BaCr2F10 (Fmm2)

The starting structure is that of CaFe2F10 (Pc), with Fe replaced by Cr, and Ca replaced by Ba.

Method
VASP relaxed the atoms and the lattice in PBE+U, with PBE PAW potentials (F, Cr_pv, Ba_sv_GW), a 520 eV cutoff, Gaussian smearing of 0.05 eV, U = 3.7 eV on Cr d and 4×2×4 k-points along the computed cell's own vectors. r2SCAN was run once at that geometry, with no U, from the same starting spins. Its potential for Cr has the 3p shell in the core. The spins are collinear and spin–orbit coupling is left out, so no moment has an orbital part. An atom's moment is the part within a sphere round it, so the atoms' moments needn't add up to the cell's. In a test, such moments on V to Ni lay typically 0.2 to 0.4 μB from measured ordered moments. In a test, a search of spin orders like the one below ended with antiparallel spins for three in four known antiferromagnets, and with parallel ones for seven in eight ferromagnets.

Computing times, on virtual CPUs of a shared Intel Xeon server
Method | k-points | Work | Runs | Total CPU time
PBE+U (VASP) | 4×2×4 | 1 cell of 26 atoms, relaxed | 4 | 5 h
r2SCAN (VASP) | 4×2×4 | 1 cell of 26 atoms, fixed geometry | 1 | 2.8 h
A total includes any relaxation, mostly from another method's geometry, and further runs for band edges, spin states, other properties or references, whose cells and meshes can differ.

The atoms moved far, or the cell changed much in shape, as it relaxed. So its bonds may not be those of the starting structure. The PBE+U formation energy is against the pure elements, each relaxed by the same method but with no U on Cr. It includes the fitted corrections of Wang et al. (2021) that the Materials Project uses: −0.462 eV for each F and −1.999 eV for each Cr. In a test on known compounds, such values lay typically 0.05 eV per atom from measured enthalpies, and over 0.18 in one case of ten. It doesn't show whether the crystal is stable against other compounds.

Structure
The crystal is orthorhombic (Fmm2). Its 26-atom cell in JSON:
{"lattice_angstrom": [[6.5724, 0.0, -0.335], [0.0, 10.8958, 0.0], [-3.8491, 0.0, 6.3261]], "species": ["F", "F", "F", "F", "F", "F", "F", "F", "F", "F", "F", "F", "F", "F", "F", "F", "F", "F", "F", "F", "Cr", "Cr", "Cr", "Cr", "Ba", "Ba"], "fractional": [[0.7632, 0.115, 0.6684], [0.2371, 0.6129, 0.8164], [0.2371, 0.3871, 0.3164], [0.7632, 0.885, 0.1684], [0.7632, 0.885, 0.5933], [0.2371, 0.3871, 0.9191], [0.2371, 0.6129, 0.4191], [0.7632, 0.115, 0.0933], [0.7632, 0.615, 0.5933], [0.2371, 0.1129, 0.9191], [0.2371, 0.8871, 0.4191], [0.7632, 0.385, 0.0933], [0.7632, 0.385, 0.6684], [0.2371, 0.8871, 0.8164], [0.2371, 0.1129, 0.3164], [0.7632, 0.615, 0.1684], [0.9912, 0.9431, 0.9948], [0.9912, 0.4431, 0.4948], [0.9912, 0.5569, 0.9948], [0.9912, 0.0569, 0.4948], [0.9992, 0.0, 0.7488], [0.9992, 0.5, 0.7488], [0.9992, 0.5, 0.2488], [0.9992, 0.0, 0.2488], [0.5471, 0.75, 0.7728], [0.5471, 0.25, 0.2728]]}

Spin moments in μB, in the same order of atoms:
PBE+U: −0.02 −0.01 −0.01 −0.02 −0.02 −0.01 −0.01 −0.02 −0.02 −0.01 −0.01 −0.02 −0.02 −0.01 −0.01 −0.02 0.00 0.00 0.00 0.00 2.02 2.02 2.02 2.02 0.00 0.00
r2SCAN: −0.01 0.00 0.00 −0.01 −0.01 0.00 0.00 −0.01 −0.01 0.00 0.00 −0.01 −0.01 0.00 0.00 −0.01 0.02 0.02 0.02 0.02 1.96 1.96 1.96 1.96 0.00 0.00

Results
Net spin moment of the 26-atom cell: PBE+U gives 8.00 μB, r2SCAN gives 8.00 μB
Formation energy: PBE+U gives −3.071 eV/atom
Volume: PBE+U gives 16.88 Å³ per atom

In PBE+U the state given has parallel spins, and a gap at the computed k-points. Its spins started with sizes of 4 μB on Cr. The crystal was first relaxed from a start with parallel spins, and two other patterns of signs were then tried at that geometry. The first state is the one given. The nearest other had antiparallel spins that cancel, and lay within 1 meV per atom of Cr of it, above or below. So small a difference leaves the true order open. The relaxation kept the symmetry of the atoms and their starting spins. Any distortions of under 0.02 Å were then averaged out. The crystal started in the space group Pc and ended in Fmm2.